Relaxed structures: MgSn5O6

In MgSn5O6 at 10 GPa, every Mg atom was replaced by Zn or Cd. Each began in the structure of MgSn5O6, and the atoms and the lattice relaxed at 10 GPa within its symmetry.

ZnSn5O6 (Cm), at 10 GPa, relaxed in r2SCAN+D3(BJ) (VASP):
{"group": "Cm", "cell": {"a": 9.821, "b": 5.204, "c": 6.775, "beta": 98.78}, "sites": [["O", "4b", 0.0893, 0.2527, 0.661], ["O", "4b", 0.2428, 0.2505, 0.0075], ["O", "4b", 0.4122, 0.2495, 0.3363], ["Sn", "2a", 0.0889, 0, 0.4077], ["Sn", "2a", 0.235, 0.5, 0.257], ["Sn", "2a", 0.2625, 0.5, 0.7615], ["Sn", "2a", 0.4154, 0, 0.5955], ["Sn", "2a", 0.4156, 0, 0.0813], ["Zn", "2a", 0.0942, 0, 0.8874]]}

CdSn5O6 (Cm), at 10 GPa, relaxed in r2SCAN+D3(BJ) (VASP):
{"group": "Cm", "cell": {"a": 9.933, "b": 5.229, "c": 6.796, "beta": 99.17}, "sites": [["Cd", "2a", 0.0644, 0, 0.917], ["O", "4b", 0.0928, 0.2564, 0.6533], ["O", "4b", 0.2491, 0.2549, 0.0065], ["O", "4b", 0.4141, 0.2493, 0.3355], ["Sn", "2a", 0.0903, 0, 0.4092], ["Sn", "2a", 0.2396, 0.5, 0.2541], ["Sn", "2a", 0.2602, 0.5, 0.7586], ["Sn", "2a", 0.414, 0, 0.0798], ["Sn", "2a", 0.4195, 0, 0.5907]]}
